Relaxed structures: FePt4Pd

The outermost plane of Pt on both faces of a (101) film of FePt4Pd was replaced by Co, Ni or Au. The film has 24 atoms in its cell. They relaxed, at the in-plane lattice that an earlier step gave it.

A (101) film of FePt4Pd, about 11 Å thick, spin-polarized, relaxed in PBEsol:
24
Lattice="11.9628 0 0 0 2.7233 0 0 0 22.7947" pbc="T T F"
Pt 7.527 0 6.703
Pt 1.375 1.362 6.659
Pd 5.308 1.362 7.325
Fe 11.357 0 7.557
Pt 3.144 0 8.202
Pt 9.319 1.362 8.255
Pt 6.96 0 9.236
Pt 0.821 1.362 9.244
Pd 4.702 1.362 10.027
Fe 10.696 0 10.099
Pt 2.533 0 10.976
Pt 8.669 1.362 10.977
Pt 6.33 0 11.819
Pt 0.194 1.362 11.817
Fe 10.13 0 12.696
Pd 4.161 1.362 12.768
Pt 1.903 0 13.559
Pt 8.042 1.362 13.551
Pt 11.507 1.362 14.54
Pt 5.719 0 14.592
Fe 9.469 0 15.238
Pd 3.556 1.362 15.469
Pt 1.337 0 16.091
Pt 7.488 1.362 16.136

A (101) film of FePt4Pd, about 11 Å thick, spin-polarized, relaxed in r2SCAN:
24
Lattice="11.9628 0 0 0 2.7233 0 0 0 22.7947" pbc="T T F"
Pt 7.509 0 6.638
Pt 1.361 1.362 6.588
Pd 5.28 1.362 7.242
Fe 11.351 0 7.491
Pt 3.133 0 8.155
Pt 9.313 1.362 8.203
Pt 6.951 0 9.191
Pt 0.824 1.362 9.212
Pd 4.69 1.362 9.993
Fe 10.691 0 10.098
Pt 2.541 0 10.992
Pt 8.649 1.362 10.976
Pt 6.322 0 11.803
Pt 0.214 1.362 11.819
Fe 10.135 0 12.697
Pd 4.173 1.362 12.802
Pt 1.912 0 13.604
Pt 8.039 1.362 13.583
Pt 5.73 0 14.639
Pt 11.513 1.362 14.591
Fe 9.475 0 15.303
Pd 3.584 1.362 15.553
Pt 1.354 0 16.156
Pt 7.503 1.362 16.207

A (101) film of FePt4Pd, about 11 Å thick, with Co for the outermost Pt, spin-polarized, relaxed in PBEsol:
24
Lattice="11.9628 0 0 0 2.7233 0 0 0 22.4742" pbc="T T F"
Co 7.556 0 6.694
Co 1.342 1.362 6.689
Pd 5.423 1.362 7.191
Fe 11.427 0 7.372
Pt 3.111 0 7.931
Pt 9.326 1.362 7.996
Pt 6.978 0 9.042
Pt 0.865 1.362 9.091
Fe 10.737 0 9.933
Pd 4.692 1.362 9.852
Pt 2.54 0 10.811
Pt 8.681 1.362 10.757
Pt 6.323 0 11.663
Pt 0.183 1.362 11.717
Fe 10.089 0 12.541
Pd 4.171 1.362 12.622
Pt 1.885 0 13.432
Pt 7.998 1.362 13.383
Pt 5.752 0 14.543
Pt 11.5 1.362 14.478
Fe 9.399 0 15.102
Pd 3.44 1.362 15.283
Co 1.307 0 15.78
Co 7.521 1.362 15.785

A (101) film of FePt4Pd, about 11 Å thick, with Co for the outermost Pt, spin-polarized, relaxed in r2SCAN:
24
Lattice="11.9628 0 0 0 2.7233 0 0 0 22.4742" pbc="T T F"
Co 7.562 0 6.568
Co 1.384 1.362 6.607
Pd 5.417 1.362 7.107
Fe 11.394 0 7.332
Pt 3.101 0 7.878
Pt 9.298 1.362 7.949
Pt 6.971 0 8.971
Pt 0.857 1.362 9.066
Pd 4.698 1.362 9.823
Fe 10.731 0 9.941
Pt 8.654 1.362 10.737
Pt 2.547 0 10.808
Pt 6.316 0 11.666
Pt 0.209 1.362 11.737
Fe 10.095 0 12.533
Pd 4.165 1.362 12.651
Pt 8.007 1.362 13.408
Pt 1.893 0 13.503
Pt 11.528 1.362 14.526
Pt 5.762 0 14.596
Fe 9.432 0 15.142
Pd 3.446 1.362 15.367
Co 1.301 0 15.907
Co 7.479 1.362 15.867

A (101) film of FePt4Pd, about 11 Å thick, with Ni for the outermost Pt, spin-polarized, relaxed in PBEsol:
24
Lattice="11.9628 0 0 0 2.7233 0 0 0 22.4742" pbc="T T F"
Ni 7.542 0 6.712
Ni 1.382 1.362 6.689
Pd 5.402 1.362 7.212
Fe 11.394 0 7.419
Pt 3.123 0 7.975
Pt 9.309 1.362 8.033
Pt 6.981 0 9.06
Pt 0.843 1.362 9.079
Fe 10.708 0 9.938
Pd 4.698 1.362 9.859
Pt 2.54 0 10.805
Pt 8.667 1.362 10.792
Pt 6.323 0 11.669
Pt 0.196 1.362 11.682
Fe 10.118 0 12.536
Pd 4.165 1.362 12.615
Pt 1.882 0 13.414
Pt 8.02 1.362 13.396
Pt 11.517 1.362 14.442
Pt 5.74 0 14.499
Fe 9.432 0 15.055
Pd 3.461 1.362 15.262
Ni 1.321 0 15.762
Ni 7.482 1.362 15.786

A (101) film of FePt4Pd, about 11 Å thick, with Ni for the outermost Pt, spin-polarized, relaxed in r2SCAN:
24
Lattice="11.9628 0 0 0 2.7233 0 0 0 22.4742" pbc="T T F"
Ni 7.572 0 6.595
Ni 1.382 1.362 6.634
Pd 5.425 1.362 7.108
Fe 11.402 0 7.332
Pt 3.134 0 7.907
Pt 9.332 1.362 7.966
Pt 6.984 0 8.961
Pt 0.84 1.362 9.045
Pd 4.709 1.362 9.823
Fe 10.719 0 9.973
Pt 8.632 1.362 10.749
Pt 2.553 0 10.801
Pt 6.311 0 11.673
Pt 0.231 1.362 11.725
Fe 10.107 0 12.501
Pd 4.154 1.362 12.651
Pt 8.023 1.362 13.429
Pt 1.879 0 13.513
Pt 11.494 1.362 14.508
Pt 5.729 0 14.567
Fe 9.424 0 15.143
Pd 3.438 1.362 15.366
Ni 7.481 1.362 15.84
Ni 1.291 0 15.88

A (101) film of FePt4Pd, about 11 Å thick, with Au for the outermost Pt, spin-polarized, relaxed in PBEsol:
24
Lattice="11.9628 0 0 0 2.7233 0 0 0 22.4742" pbc="T T F"
Au 1.395 1.362 6.34
Au 7.567 0 6.35
Pd 5.31 1.362 7.209
Fe 11.322 0 7.451
Pt 3.138 0 8.068
Pt 9.282 1.362 8.131
Pt 6.969 0 9.043
Pt 0.841 1.362 9.066
Fe 10.706 0 9.906
Pd 4.726 1.362 9.882
Pt 2.532 0 10.803
Pt 8.675 1.362 10.816
Pt 6.331 0 11.672
Pt 0.188 1.362 11.658
Fe 10.12 0 12.568
Pd 4.137 1.362 12.592
Pt 1.895 0 13.431
Pt 8.022 1.362 13.409
Pt 11.544 1.362 14.343
Pt 5.726 0 14.406
Fe 9.504 0 15.023
Pd 3.554 1.362 15.265
Au 1.296 0 16.124
Au 7.468 1.362 16.135

A (101) film of FePt4Pd, about 11 Å thick, with Au for the outermost Pt, spin-polarized, relaxed in r2SCAN:
24
Lattice="11.9628 0 0 0 2.7233 0 0 0 22.4742" pbc="T T F"
Au 7.554 0 6.243
Au 1.398 1.362 6.244
Pd 5.293 1.362 7.124
Fe 11.327 0 7.422
Pt 3.131 0 8.013
Pt 9.255 1.362 8.072
Pt 6.958 0 8.996
Pt 0.871 1.362 9.05
Pd 4.714 1.362 9.847
Fe 10.705 0 9.865
Pt 2.543 0 10.827
Pt 8.678 1.362 10.813
Pt 6.32 0 11.648
Pt 0.186 1.362 11.661
Fe 10.121 0 12.609
Pd 4.149 1.362 12.627
Pt 7.993 1.362 13.424
Pt 1.905 0 13.478
Pt 11.571 1.362 14.402
Pt 5.732 0 14.461
Fe 9.499 0 15.052
Pd 3.57 1.362 15.35
Au 1.309 0 16.231
Au 7.465 1.362 16.231
